Relaxed structures: Li3TaO4

Hydrostatic pressure was applied to Li3TaO4. The atoms and the lattice relaxed at each pressure.

Li3TaO4 (C2/c), relaxed in r2SCAN (VASP):
{"group": "C2/c", "cell": {"a": 8.481, "b": 8.486, "c": 9.278, "beta": 117.07}, "sites": [["Li", "8f", 0.0413, 0.1022, 0.6265], ["Li", "8f", 0.1822, 0.3771, 0.8642], ["Li", "8f", 0.1877, 0.1186, 0.3871], ["O", "8f", 0.0582, 0.3902, 0.6132], ["O", "8f", 0.0607, 0.1362, 0.1181], ["O", "8f", 0.1662, 0.3758, 0.363], ["O", "8f", 0.1954, 0.1252, 0.8684], ["Ta", "8f", 0.0793, 0.3581, 0.1246]]}

Li3TaO4 (C2/c), at 2.5 GPa, relaxed in r2SCAN (VASP):
{"group": "C2/c", "cell": {"a": 8.397, "b": 8.425, "c": 9.226, "beta": 117.05}, "sites": [["Li", "8f", 0.0507, 0.1315, 0.1141], ["Li", "8f", 0.0674, 0.3733, 0.6358], ["Li", "8f", 0.1684, 0.3529, 0.3752], ["O", "8f", 0.0542, 0.1257, 0.636], ["O", "8f", 0.0744, 0.3756, 0.1307], ["O", "8f", 0.1921, 0.1152, 0.3807], ["O", "8f", 0.1948, 0.3607, 0.8859], ["Ta", "8f", 0.2053, 0.1079, 0.8753]]}

Li3TaO4 (C2/c), at 2.5 GPa, relaxed in PBEsol (VASP):
{"group": "C2/c", "cell": {"a": 8.394, "b": 8.407, "c": 9.222, "beta": 117.07}, "sites": [["Li", "8f", 0.0434, 0.1045, 0.6251], ["Li", "8f", 0.1822, 0.3764, 0.8655], ["Li", "8f", 0.1855, 0.1179, 0.3842], ["O", "8f", 0.059, 0.389, 0.6143], ["O", "8f", 0.0611, 0.1345, 0.1195], ["O", "8f", 0.1682, 0.3761, 0.3643], ["O", "8f", 0.1938, 0.1258, 0.8693], ["Ta", "8f", 0.0792, 0.3584, 0.1248]]}

Li3TaO4 (C2/c), at 5 GPa, relaxed in r2SCAN (VASP):
{"group": "C2/c", "cell": {"a": 8.336, "b": 8.366, "c": 9.158, "beta": 116.89}, "sites": [["Li", "8f", 0.0511, 0.1338, 0.1164], ["Li", "8f", 0.0671, 0.3724, 0.635], ["Li", "8f", 0.1692, 0.3546, 0.3753], ["O", "8f", 0.0548, 0.1254, 0.635], ["O", "8f", 0.0727, 0.3765, 0.13], ["O", "8f", 0.1916, 0.117, 0.3798], ["O", "8f", 0.1945, 0.3614, 0.8848], ["Ta", "8f", 0.2053, 0.1072, 0.8753]]}

Li3TaO4 (C2/c), at 5 GPa, relaxed in PBEsol (VASP):
{"group": "C2/c", "cell": {"a": 8.326, "b": 8.342, "c": 9.157, "beta": 116.93}, "sites": [["Li", "8f", 0.0511, 0.1329, 0.1164], ["Li", "8f", 0.0663, 0.3732, 0.6339], ["Li", "8f", 0.1695, 0.3558, 0.3749], ["O", "8f", 0.0545, 0.1258, 0.6347], ["O", "8f", 0.0724, 0.3764, 0.1298], ["O", "8f", 0.1913, 0.1173, 0.3797], ["O", "8f", 0.1944, 0.3618, 0.8846], ["Ta", "8f", 0.2047, 0.1079, 0.8752]]}

Li3TaO4 (C2/c), at 10 GPa, relaxed in r2SCAN (VASP):
{"group": "C2/c", "cell": {"a": 8.231, "b": 8.249, "c": 9.046, "beta": 116.69}, "sites": [["Li", "8f", 0.0495, 0.1341, 0.1165], ["Li", "8f", 0.0646, 0.372, 0.6339], ["Li", "8f", 0.1701, 0.3562, 0.3749], ["O", "8f", 0.0554, 0.1248, 0.633], ["O", "8f", 0.0694, 0.3771, 0.1288], ["O", "8f", 0.1913, 0.12, 0.3786], ["O", "8f", 0.1938, 0.363, 0.8831], ["Ta", "8f", 0.2058, 0.1065, 0.8751]]}

Li3TaO4 (C2/c), at 10 GPa, relaxed in PBEsol (VASP):
{"group": "C2/c", "cell": {"a": 8.211, "b": 8.227, "c": 9.045, "beta": 116.69}, "sites": [["Li", "8f", 0.0508, 0.1342, 0.1174], ["Li", "8f", 0.0657, 0.3724, 0.633], ["Li", "8f", 0.1715, 0.3581, 0.3748], ["O", "8f", 0.0556, 0.1251, 0.6328], ["O", "8f", 0.0691, 0.3774, 0.1286], ["O", "8f", 0.1907, 0.1204, 0.3783], ["O", "8f", 0.1939, 0.3634, 0.8828], ["Ta", "8f", 0.2051, 0.107, 0.8752]]}
